Relaxed structures: CuSbC2O6

Hydrostatic pressure was applied to CuSbC2O6. The atoms and the lattice relaxed at each pressure.

CuSbC2O6 (R-3), at 1.5 GPa, relaxed in PBEsol (VASP):
{"group": "R-3", "cell": {"a": 4.871, "c": 15.875}, "sites": [["C", "6c", 0, 0, 0.2517], ["Cu", "3a", 0, 0, 0], ["O", "18f", 0.0215, 0.7448, 0.7484], ["Sb", "3b", 0, 0, 0.5]]}

CuSbC2O6 (R-3), at 3 GPa, relaxed in PBEsol (VASP):
{"group": "R-3", "cell": {"a": 4.86, "c": 15.704}, "sites": [["C", "6c", 0, 0, 0.2519], ["Cu", "3a", 0, 0, 0], ["O", "18f", 0.0224, 0.2775, 0.7482], ["Sb", "3b", 0, 0, 0.5]]}

CuSbC2O6 (R-3), at 4.5 GPa, relaxed in PBEsol (VASP):
{"group": "R-3", "cell": {"a": 4.851, "c": 15.538}, "sites": [["C", "6c", 0, 0, 0.2521], ["Cu", "3a", 0, 0, 0], ["O", "18f", 0.0232, 0.2781, 0.748], ["Sb", "3b", 0, 0, 0.5]]}
